Computed properties of Mn6GaCuN2 (Fm-3m)

Mn6GaCuN2 was modelled from Mn3NiN (Pm-3m) by replacing Ni by Ga, then replacing 50% of the Ga by Zn in an ordered pattern, then replacing Zn by Cu.

VASP relaxed the cell in LDA, with PBE PAW potentials (N, Mn_pv, Cu, Ga_d), a 520 eV cutoff, Gaussian smearing of 0.1 eV. A copy was also relaxed with the machine-learned potential PET-OMat-S.

Computing times, on virtual CPUs of a shared server
Method | k-points | One run
LDA (VASP) | 8×8×8 | 4.7 min on 2 CPUs
PET-OMat-S | n/a | under 1 s on 1 CPU
One run is the wall time to compute the 10-atom cell from scratch, at fixed geometry with those k-points, plus any analysis of its bands, orbitals and charges, which differs between methods.

The density of states is a broadened average over interpolated bands, and can be 20% or more from the value at the Fermi level itself. The formation energy's elemental references include antiferromagnetic fcc Mn. Bulk Mn6GaCuN2 was computed with parallel spins. At its relaxed geometry under LDA, one antiparallel start ends within 15 meV per magnetic atom, so the true order is left open.

Property | Method and value
Formation energy (eV/atom) | LDA gives −0.371, PET-OMat-S gives −0.262
Spin moment per atom (μB) | LDA gives 0.45
Volume per atom (Å³) | LDA gives 9.93, PET-OMat-S gives 10.83
Bulk modulus (GPa) | PET-OMat-S gives 131
Density of states at E_F (states/eV per atom) | LDA gives 1.23

It has no band gap in LDA, and the states at the Fermi level are mainly Mn d. In Quantum ESPRESSO, LDA converged to another spin state.

At 0 K, PET-OMat-S finds no imaginary vibration in a supercell of 80 atoms.

The crystal is cubic, Fm-3m (No. 225), with a = 7.350 Å. Its sites are N 8c (1/4, 1/4, 1/4); Mn 24d (0, 1/4, 1/4); Cu 4a (0, 0, 0); Ga 4b (0, 0, 1/2).